Relaxed structures: ZrAgAl

The outermost plane of Ag on both faces of a (100) film of ZrAgAl was replaced by Cu, Zn or Pd. The film has 21 atoms in its cell. They relaxed, at the in-plane lattice that an earlier step gave it.

A (100) film of ZrAgAl, about 11 Å thick, relaxed in PBEsol:
21
Lattice="11.5268 0 0 0 3.0407 0 0 0 22.1135" pbc="T T F"
Ag 2.246 1.52 6.593
Zr 5.751 1.52 6.633
Al 9.621 1.52 6.557
Zr 0.028 0 7.94
Ag 7.919 0 7.92
Al 3.812 0 8.069
Al 9.603 1.52 9.464
Ag 2.134 1.52 9.592
Zr 5.799 1.52 9.56
Al 3.826 0 11.057
Ag 8.01 0 11.057
Zr 11.501 0 11.057
Ag 2.134 1.52 12.521
Zr 5.799 1.52 12.554
Al 9.603 1.52 12.649
Al 3.812 0 14.044
Zr 0.028 0 14.173
Ag 7.919 0 14.193
Ag 2.246 1.52 15.521
Zr 5.751 1.52 15.481
Al 9.621 1.52 15.556

A (100) film of ZrAgAl, about 11 Å thick, relaxed in r2SCAN:
21
Lattice="11.5268 0 0 0 3.0407 0 0 0 22.1135" pbc="T T F"
Ag 2.274 1.52 6.506
Zr 5.702 1.52 6.532
Al 9.647 1.52 6.475
Ag 7.913 0 7.794
Zr 0.037 0 7.883
Al 3.808 0 8.057
Al 9.576 1.52 9.392
Zr 5.813 1.52 9.526
Ag 2.135 1.52 9.586
Al 3.851 0 11.057
Ag 8.04 0 11.057
Zr 11.465 0 11.057
Ag 2.135 1.52 12.527
Zr 5.813 1.52 12.588
Al 9.576 1.52 12.722
Al 3.808 0 14.056
Zr 0.037 0 14.23
Ag 7.913 0 14.319
Ag 2.274 1.52 15.607
Zr 5.702 1.52 15.582
Al 9.647 1.52 15.638

A (100) film of ZrAgAl, about 11 Å thick, with Cu for the outermost Ag, relaxed in PBEsol:
21
Lattice="11.5268 0 0 0 3.0407 0 0 0 22.0027" pbc="T T F"
Al 9.648 1.52 6.51
Zr 5.735 1.52 6.601
Cu 2.205 1.52 6.811
Zr 0.088 0 7.871
Ag 7.92 0 7.86
Al 3.763 0 7.987
Al 9.62 1.52 9.389
Zr 5.794 1.52 9.506
Ag 2.133 1.52 9.567
Al 3.831 0 11.001
Ag 8.025 0 11.001
Zr 11.497 0 11.001
Ag 2.133 1.52 12.435
Zr 5.794 1.52 12.496
Al 9.62 1.52 12.614
Al 3.763 0 14.015
Zr 0.088 0 14.132
Ag 7.92 0 14.143
Cu 2.205 1.52 15.192
Zr 5.735 1.52 15.402
Al 9.648 1.52 15.493

A (100) film of ZrAgAl, about 11 Å thick, with Cu for the outermost Ag, relaxed in r2SCAN:
21
Lattice="11.5268 0 0 0 3.0407 0 0 0 22.0027" pbc="T T F"
Al 9.682 1.52 6.41
Zr 5.651 1.52 6.483
Cu 2.262 1.52 6.764
Ag 7.899 0 7.685
Zr 0.108 0 7.805
Al 3.765 0 8.006
Al 9.581 1.52 9.288
Zr 5.824 1.52 9.466
Ag 2.121 1.52 9.57
Al 3.871 0 11.001
Ag 8.067 0 11.001
Zr 11.439 0 11.001
Ag 2.121 1.52 12.433
Zr 5.824 1.52 12.537
Al 9.581 1.52 12.714
Al 3.765 0 13.997
Zr 0.108 0 14.197
Ag 7.899 0 14.318
Cu 2.262 1.52 15.239
Zr 5.651 1.52 15.519
Al 9.682 1.52 15.593

A (100) film of ZrAgAl, about 11 Å thick, with Zn for the outermost Ag, relaxed in PBEsol:
21
Lattice="11.5268 0 0 0 3.0407 0 0 0 22.0027" pbc="T T F"
Al 9.597 1.52 6.513
Zn 2.13 1.52 6.645
Zr 5.775 1.52 6.577
Zr 0.026 0 7.856
Ag 7.927 0 7.882
Al 3.847 0 8
Al 9.613 1.52 9.421
Ag 2.162 1.52 9.538
Zr 5.81 1.52 9.506
Zr 0.001 0 11.001
Al 3.851 0 11.001
Ag 8.015 0 11.001
Ag 2.162 1.52 12.465
Zr 5.81 1.52 12.496
Al 9.613 1.52 12.582
Al 3.847 0 14.003
Zr 0.026 0 14.147
Ag 7.927 0 14.121
Zn 2.13 1.52 15.358
Zr 5.775 1.52 15.426
Al 9.597 1.52 15.49

A (100) film of ZrAgAl, about 11 Å thick, with Zn for the outermost Ag, relaxed in r2SCAN:
21
Lattice="11.5268 0 0 0 3.0407 0 0 0 22.0027" pbc="T T F"
Al 9.607 1.52 6.431
Zr 5.732 1.52 6.498
Zn 2.177 1.52 6.601
Zr 0.032 0 7.791
Ag 7.923 0 7.782
Al 3.843 0 7.994
Al 9.593 1.52 9.35
Ag 2.155 1.52 9.532
Zr 5.819 1.52 9.486
Al 3.864 0 11.001
Ag 8.05 0 11.001
Zr 11.488 0 11.001
Ag 2.155 1.52 12.471
Zr 5.819 1.52 12.516
Al 9.593 1.52 12.653
Al 3.843 0 14.009
Zr 0.032 0 14.212
Ag 7.923 0 14.221
Zn 2.177 1.52 15.401
Zr 5.732 1.52 15.504
Al 9.607 1.52 15.572

A (100) film of ZrAgAl, about 11 Å thick, with Pd for the outermost Ag, relaxed in PBEsol:
21
Lattice="11.5268 0 0 0 3.0407 0 0 0 22.0027" pbc="T T F"
Zr 5.629 1.52 6.536
Al 9.681 1.52 6.509
Pd 2.271 1.52 6.705
Ag 7.858 0 7.734
Zr 0.175 0 7.867
Al 3.747 0 8.042
Al 9.586 1.52 9.328
Zr 5.824 1.52 9.484
Ag 2.121 1.52 9.598
Al 3.887 0 11.001
Ag 8.053 0 11.001
Zr 11.443 0 11.001
Ag 2.121 1.52 12.405
Zr 5.824 1.52 12.519
Al 9.586 1.52 12.675
Al 3.747 0 13.961
Zr 0.175 0 14.135
Ag 7.858 0 14.269
Pd 2.271 1.52 15.298
Zr 5.629 1.52 15.467
Al 9.681 1.52 15.494

A (100) film of ZrAgAl, about 11 Å thick, with Pd for the outermost Ag, relaxed in r2SCAN:
21
Lattice="11.5268 0 0 0 3.0407 0 0 0 22.0027" pbc="T T F"
Zr 5.522 1.52 6.439
Al 9.715 1.52 6.396
Pd 2.353 1.52 6.63
Ag 7.838 0 7.548
Zr 0.188 0 7.785
Al 3.738 0 8.071
Al 9.555 1.52 9.215
Zr 5.862 1.52 9.444
Ag 2.1 1.52 9.597
Al 3.926 0 11.001
Ag 8.106 0 11.001
Zr 11.393 0 11.001
Ag 2.1 1.52 12.406
Zr 5.862 1.52 12.558
Al 9.555 1.52 12.787
Al 3.738 0 13.932
Zr 0.188 0 14.218
Ag 7.838 0 14.454
Pd 2.353 1.52 15.373
Zr 5.522 1.52 15.564
Al 9.715 1.52 15.607
